Monoclinic In5GaTe2Se4 from first principles

The starting structure is that of InSe (R3m), with 1/3 of the Se replaced by Te and 1/6 of the In replaced by Ga in one ordered arrangement.

Method
The geometry is from PBE+D3(BJ) (VASP, 450 eV cutoff) under symmetry constraints. Single-point runs followed with the hybrid HSE06@PBE (GPAW). Values from the machine-learned potential PET-OMat-S+D3(BJ) follow a separate relaxation.

Computing times, on virtual CPUs of a shared server
Method | k-points | One run
PBE+D3(BJ) (VASP) | 6×6×6 | not given
r2SCAN+rVV10 (VASP) | 6×6×6 | not given
HSE06@PBE (GPAW) | 3×3×3 | 23 min on 4 CPUs
PET-OMat-S+D3(BJ) | n/a | under 1 s on 1 CPU
One run is the wall time to compute the 12-atom cell from scratch, at fixed geometry with those k-points, plus any analysis of its bands, orbitals and charges, which differs between methods.

Spin-orbit coupling is left out of the properties listed below, though the crystal holds Te.

Structure
The crystal is monoclinic (Cm). Its primitive cell in POSCAR format:
In5GaTe2Se4
1.0
0 -4.0885 0
-8.467 2.0443 -0.0449
-1.4319 2.0443 -10.5191
Ga Se In Te
1 4 5 2
Direct
0.8503 0.6595 0.0411
0.1709 0.1381 0.2037
0.8879 0.5132 0.2626
0.5628 0.5152 0.6103
0.2421 0.5315 0.9527
0.9911 0.9741 0.0081
0.5118 0.6579 0.3657
0.6596 0.9904 0.3288
0.1862 0.6661 0.7063
0.3328 0.9977 0.6678
0.852 0.174 0.5301
0.5218 0.1631 0.8805

Properties
Property | Method and value
Band gap (eV) | PBE+D3(BJ) gives 0.12, HSE06@PBE gives 0.55
Formation energy (eV/atom) | PBE+D3(BJ) gives −0.394, PET-OMat-S+D3(BJ) gives −0.408
Volume per atom (Å³) | PBE+D3(BJ) gives 30.32, PET-OMat-S+D3(BJ) gives 30.33
Bulk modulus (GPa) | PET-OMat-S+D3(BJ) gives 26

The PBE+D3(BJ) gap is so narrow that the bands may be crossed or inverted.

Stability
At 0 K, PET-OMat-S+D3(BJ) finds no imaginary vibration in a supercell of 24 atoms.